SrCuInSe3 (P21/m)

This crystal was modelled from SrCuBiSe3 (P21/m) by replacing Bi by In.

How was it computed?
Structure relaxed by r2SCAN in our DFT code. Also run on that structure: the hybrid HSE06 (VASP).

Computing times, on virtual CPUs of a shared AMD EPYC server
Method | k-points | One run
r2SCAN (our DFT code) | 3×7×3 | 1.7 min on 1 CPU
r2SCAN+D3(BJ) (our DFT code) | 3×7×3 | 42 s on 1 CPU
TASK (VASP) | 3×7×3 | not given
revPBE0 (our DFT code) | 2×4×2 | 2.9 min on 2 CPUs
HSE06 (VASP) | 2×4×2 | not given
One run is the wall time to compute the 12-atom cell from scratch, at fixed geometry with those k-points, plus any analysis of its bands, orbitals and charges, which differs between methods.

For the thermal conductivity, force constants were fitted to randomly displaced supercells, with k-meshes of their own, for the phonons' Boltzmann equation with three-phonon, four-phonon and isotope scattering. The crystal is perfect, ordered and at its 0 K volume, and conduction and scattering by electrons are left out. With r2SCAN or PBEsol, half of about 90 measured crystals came within a fifth and nine in ten within a factor of 2, not counting the softest and most anharmonic, for which no value is given. Heat that tunnels between modes is added, by Wigner's formula. A learned potential lacks long-range dipole forces, and is typically 10 to 25% from DFT.

Where are the atoms?
data_SrCuInSe3
_symmetry_space_group_name_H-M 'P21/m'
_symmetry_Int_Tables_number 11
_cell_length_a 8.466
_cell_length_b 4.08
_cell_length_c 8.821
_cell_angle_alpha 90
_cell_angle_beta 103.83
_cell_angle_gamma 90
loop_
_atom_site_label
_atom_site_fract_x
_atom_site_fract_y
_atom_site_fract_z
Cu1 0.0646 0.75 0.5733
Se1 0.89 0.25 0.1372
Se2 0.437 0.25 0.16
Se3 0.2294 0.25 0.5302
Sr1 0.183 0.75 0.2446
In1 0.3333 0.25 0.8462

What does the calculation predict?
Method | Band gap (eV) | Formation energy (eV/atom) | Volume per atom (Å³) | Mean lattice thermal conductivity at 300 K (W/(m K))
r2SCAN | 0.51 | −1.107 | 24.66 | 1.31
HSE06 | 1.10 | n/a | n/a | n/a

In r2SCAN the gap is direct; the valence edge is mainly Se p and Cu d. revPBE0 typically makes a semiconductor's gap 0.6 eV too wide. The hybrid revPBE0 in our DFT code disagrees on the band gap, giving 1.80 eV. Local-orbital WC in the program SIESTA disagrees on the band gap, giving 0.05 eV.

What is known of its stability?
At 0 K, r2SCAN finds no imaginary vibration at the zone centre.